Tetragonal HfZr5In4 from first principles

The starting structure is a calculated one from the Alexandria database (agm006056703).

The geometry is from r2SCAN (our DFT code, 500 eV cutoff) under symmetry constraints. Single-point runs followed with the hybrid HSE06 (our DFT code). Values from PBEsol (our DFT code) and the machine-learned potential PET-OMat-S follow a separate relaxation.

Computing times, on virtual CPUs of a shared AMD EPYC server
Method | k-points | One run
r2SCAN (our DFT code) | 10×10×2 | 64 s on 1 CPU
r2SCAN (VASP) | 10×10×2 | not given
PBEsol (our DFT code) | 10×10×2 | 41 s on 1 CPU
r2SCAN+SOC (our DFT code) | 10×10×2 | 77 s on 2 CPUs
HSE06 (our DFT code) | 10×10×2 | 38 s on 8 CPUs
HISS (our DFT code) | 10×10×2 | 39 s on 8 CPUs
PET-OMat-S | n/a | under 1 s on 1 CPU
One run is the wall time to compute the 10-atom cell from scratch, at fixed geometry with those k-points, plus any analysis of its bands, orbitals and charges, which differs between methods.

HSE06 tends to make a metal's bands too wide and its moments too large, so a GGA is often nearer to measurement. The density of states is a broadened average over interpolated bands, and can be 20% or more from the value at the Fermi level itself.

data_HfZr5In4
_symmetry_space_group_name_H-M 'P4/mmm'
_symmetry_Int_Tables_number 123
_cell_length_a 3.151
_cell_length_b 3.151
_cell_length_c 22.418
_cell_angle_alpha 90
_cell_angle_beta 90
_cell_angle_gamma 90
loop_
_atom_site_label
_atom_site_fract_x
_atom_site_fract_y
_atom_site_fract_z
Zr1 0.5 0.5 0.5
Zr2 0.5 0.5 0.1007
Zr3 0.5 0.5 0.303
In1 0 0 0.2037
In2 0 0 0.4014
Hf1 0 0 0

At 0 K, PBEsol finds no imaginary vibration at the zone centre.

Property | r2SCAN | HSE06 | PBEsol | PET-OMat-S
Formation energy (eV/atom) | −0.355 | n/a | −0.315 | −0.264
Volume per atom (Å³) | 22.25 | n/a | 21.52 | 22.46
Bulk modulus (GPa) | n/a | n/a | 103 | 91
Density of states at E_F (states/eV per atom) | 0.72 | 0.57 | 0.79 | n/a
Shear modulus (GPa) | n/a | n/a | 47 | 43
Debye temperature from elasticity (K) | n/a | n/a | 284 | 271
Highest phonon at Γ (cm⁻¹) | n/a | n/a | 191 | 180

It has no band gap in r2SCAN, and the states at the Fermi level are mainly Zr d. It has none in HSE06 or HISS either.